Relaxed structures: NaSrRhF6

Biaxial strain was applied to NaSrRhF6 in the (0001) plane. Positive strain is tensile. The atoms and the rest of the lattice relaxed, so that the only stress is the imposed one.

NaSrRhF6 (P312), relaxed in HSE06 (VASP):
{"group": "P312", "cell": {"a": 5.545, "c": 5.164}, "sites": [["F", "6l", 0.3724, 0.0401, 0.7818], ["Na", "1a", 0, 0, 0], ["Rh", "1e", "2/3", "1/3", 0], ["Sr", "1d", "1/3", "2/3", 0.5]]}

NaSrRhF6 (P312), relaxed in PBEsol (Quantum ESPRESSO):
{"group": "P312", "cell": {"a": 5.523, "c": 5.125}, "sites": [["F", "6l", 0.3721, 0.0388, 0.7785], ["Na", "1a", 0, 0, 0], ["Rh", "1e", "2/3", "1/3", 0], ["Sr", "1d", "1/3", "2/3", 0.5]]}

NaSrRhF6 (P312), +0.8% biaxial strain in the (0001) plane, relaxed in HSE06 (VASP):
{"group": "P312", "cell": {"a": 5.59, "c": 5.107}, "sites": [["F", "6l", 0.3732, 0.0407, 0.7815], ["Na", "1a", 0, 0, 0], ["Rh", "1e", "2/3", "1/3", 0], ["Sr", "1d", "1/3", "2/3", 0.5]]}

NaSrRhF6 (P312), +0.8% biaxial strain in the (0001) plane, relaxed in PBEsol (Quantum ESPRESSO):
{"group": "P312", "cell": {"a": 5.567, "c": 5.066}, "sites": [["F", "6l", 0.3727, 0.0392, 0.7784], ["Na", "1a", 0, 0, 0], ["Rh", "1e", "2/3", "1/3", 0], ["Sr", "1d", "1/3", "2/3", 0.5]]}

NaSrRhF6 (P312), +0.8% biaxial strain in the (0001) plane, relaxed in r2SCAN (VASP):
{"group": "P312", "cell": {"a": 5.547, "c": 5.107}, "sites": [["F", "6l", 0.3685, 0.0389, 0.7799], ["Na", "1a", 0, 0, 0], ["Rh", "1e", "2/3", "1/3", 0], ["Sr", "1d", "1/3", "2/3", 0.5]]}

NaSrRhF6 (P312), +1.6% biaxial strain in the (0001) plane, relaxed in HSE06 (VASP):
{"group": "P312", "cell": {"a": 5.634, "c": 5.051}, "sites": [["F", "6l", 0.3739, 0.0412, 0.7813], ["Na", "1a", 0, 0, 0], ["Rh", "1e", "2/3", "1/3", 0], ["Sr", "1d", "1/3", "2/3", 0.5]]}

NaSrRhF6 (P312), +1.6% biaxial strain in the (0001) plane, relaxed in PBEsol (Quantum ESPRESSO):
{"group": "P312", "cell": {"a": 5.611, "c": 5.007}, "sites": [["F", "6l", 0.3733, 0.0395, 0.7783], ["Na", "1a", 0, 0, 0], ["Rh", "1e", "2/3", "1/3", 0], ["Sr", "1d", "1/3", "2/3", 0.5]]}

NaSrRhF6 (P312), +1.6% biaxial strain in the (0001) plane, relaxed in r2SCAN (VASP):
{"group": "P312", "cell": {"a": 5.591, "c": 5.046}, "sites": [["F", "6l", 0.3692, 0.0393, 0.7796], ["Na", "1a", 0, 0, 0], ["Rh", "1e", "2/3", "1/3", 0], ["Sr", "1d", "1/3", "2/3", 0.5]]}

NaSrRhF6 (P312), +2.4% biaxial strain in the (0001) plane, relaxed in HSE06 (VASP):
{"group": "P312", "cell": {"a": 5.679, "c": 4.996}, "sites": [["F", "6l", 0.3747, 0.0417, 0.7812], ["Na", "1a", 0, 0, 0], ["Rh", "1e", "2/3", "1/3", 0], ["Sr", "1d", "1/3", "2/3", 0.5]]}

NaSrRhF6 (P312), +2.4% biaxial strain in the (0001) plane, relaxed in PBEsol (Quantum ESPRESSO):
{"group": "P312", "cell": {"a": 5.656, "c": 4.947}, "sites": [["F", "6l", 0.3739, 0.0399, 0.7783], ["Na", "1a", 0, 0, 0], ["Rh", "1e", "2/3", "1/3", 0], ["Sr", "1d", "1/3", "2/3", 0.5]]}

NaSrRhF6 (P312), +2.4% biaxial strain in the (0001) plane, relaxed in r2SCAN (VASP):
{"group": "P312", "cell": {"a": 5.636, "c": 4.987}, "sites": [["F", "6l", 0.3698, 0.0397, 0.7795], ["Na", "1a", 0, 0, 0], ["Rh", "1e", "2/3", "1/3", 0], ["Sr", "1d", "1/3", "2/3", 0.5]]}

NaSrRhF6 (P312), +2.4% biaxial strain in the (0001) plane, other dimensions held, relaxed in HSE06 (VASP):
{"group": "P312", "cell": {"a": 5.679, "c": 5.164}, "sites": [["F", "6l", 0.3768, 0.0418, 0.7844], ["Na", "1a", 0, 0, 0], ["Rh", "1e", "2/3", "1/3", 0], ["Sr", "1d", "1/3", "2/3", 0.5]]}

NaSrRhF6 (P312), +2.4% biaxial strain in the (0001) plane, other dimensions held, relaxed in PBEsol (Quantum ESPRESSO):
{"group": "P312", "cell": {"a": 5.656, "c": 5.125}, "sites": [["F", "6l", 0.3764, 0.0401, 0.7815], ["Na", "1a", 0, 0, 0], ["Rh", "1e", "2/3", "1/3", 0], ["Sr", "1d", "1/3", "2/3", 0.5]]}

NaSrRhF6 (P312), +2.4% biaxial strain in the (0001) plane, other dimensions held, relaxed in r2SCAN (VASP):
{"group": "P312", "cell": {"a": 5.636, "c": 5.169}, "sites": [["F", "6l", 0.3721, 0.0396, 0.7831], ["Na", "1a", 0, 0, 0], ["Rh", "1e", "2/3", "1/3", 0], ["Sr", "1d", "1/3", "2/3", 0.5]]}
